Computed properties of HfZrAu2Al2 (P-62m)

HfZrAu2Al2 was built from HfZrNi2Al2 (P-62m; itself made from ZrNiAl by substitution) by replacing Ni by Au.

The geometry is from PBEsol (GPAW, 600 eV cutoff) under symmetry constraints. Values from the machine-learned potential PET-OMat-S follow a separate relaxation.

Computing times, on virtual CPUs of a shared server
Method | k-points | One run
PBEsol (GPAW) | 5×5×5 | 3.3 min on 8 CPUs
revTPSS (VASP) | 5×5×5 | not given
PET-OMat-S | n/a | under 1 s on 1 CPU
One run is the wall time to compute the 18-atom cell from scratch, at fixed geometry with those k-points, plus any analysis of its bands, orbitals and charges, which differs between methods.

The density of states is a broadened average over interpolated bands, and can be 20% or more from the value at the Fermi level itself.

The crystal is hexagonal (P-62m). Its primitive cell in fractional coordinates:
a, b, c = 6.779, 6.779, 8.196 Å; α, β, γ = 90°, 90°, 120°
Al 0.2501 0 0.7494
Al 0.7499 0.7499 0.7494
Al 0 0.2501 0.7494
Al 0.2501 0 0.2506
Al 0.7499 0.7499 0.2506
Al 0 0.2501 0.2506
Au 0 0 0
Au 0.3333 0.6667 0.7465
Au 0.6667 0.3333 0.7465
Au 0 0 0.5
Au 0.3333 0.6667 0.2535
Au 0.6667 0.3333 0.2535
Zr 0.5811 0 0
Zr 0.4189 0.4189 0
Zr 0 0.5811 0
Hf 0.5824 0 0.5
Hf 0.4176 0.4176 0.5
Hf 0 0.5824 0.5

Property | PBEsol | PET-OMat-S
Formation energy (eV/atom) | −0.646 | −0.613
Volume per atom (Å³) | 18.12 | 18.61
Bulk modulus (GPa) | n/a | 130
Density of states within 0.4 eV of E_F (states/eV per atom) | 0.45 | n/a

It has no band gap in PBEsol, and the states at the Fermi level are mainly Zr d and Hf d.

At 0 K, PET-OMat-S finds no imaginary vibration in a supercell of 72 atoms.